Computed properties of ZrScTi2Ni8Al4 (I4/mmm)

This crystal was derived from ScTiNi4Al2 (P4/mmm) by replacing 50% of the Sc by Zr in an ordered pattern.

How was it computed?
Structure relaxed by r2SCAN in the program VASP. Relaxed separately: the machine-learned potential PET-OMat-S.

Computing times, on virtual CPUs of a shared Intel Xeon server
Method | k-points | One run
r2SCAN (VASP) | 6×6×6 | not given
r2SCAN (GPAW) | 6×6×6 | 14 min on 8 CPUs
v2-sregTM (VASP) | 6×6×6 | not given
PET-OMat-S | n/a | under 1 s on 1 CPU
One run is the wall time to compute the 16-atom cell from scratch, at fixed geometry with those k-points, plus any analysis of its bands, orbitals and charges, which differs between methods.

The properties listed below are for a state with no moment on Ni. The density of states is a broadened average over interpolated bands, and can be 20% or more from the value at the Fermi level itself.

Where are the atoms?
The crystal is tetragonal (I4/mmm). Its primitive cell in fractional coordinates:
a, b, c = 5.925, 5.925, 7.321 Å; α, β, γ = 113.87°, 113.87°, 90°
Al 0.2517 0.2517 0.5034
Al 0.7483 0.7483 0.4966
Al 0 0.5 0
Al 0.5 0 0
Zr 0 0 0
Sc 0.5 0.5 0
Ti 0.25 0.75 0.5
Ti 0.75 0.25 0.5
Ni 0.382 0.8859 0.2679
Ni 0.8859 0.382 0.2679
Ni 0.618 0.1141 0.7321
Ni 0.1141 0.618 0.7321
Ni 0.8859 0.8859 0.2679
Ni 0.382 0.382 0.2679
Ni 0.1141 0.1141 0.7321
Ni 0.618 0.618 0.7321

What does the calculation predict?
Method | Formation energy (eV/atom) | Volume per atom (Å³) | Bulk modulus (GPa) | Density of states within 0.4 eV of E_F (states/eV per atom)
r2SCAN | −0.644 | 13.17 | n/a | 0.67
PET-OMat-S | −0.624 | 13.41 | 152 | n/a

It has no band gap in r2SCAN, and the states at the Fermi level are mainly Ni d.

What is known of its stability?
At 0 K, PET-OMat-S finds no imaginary vibration in a supercell of 64 atoms.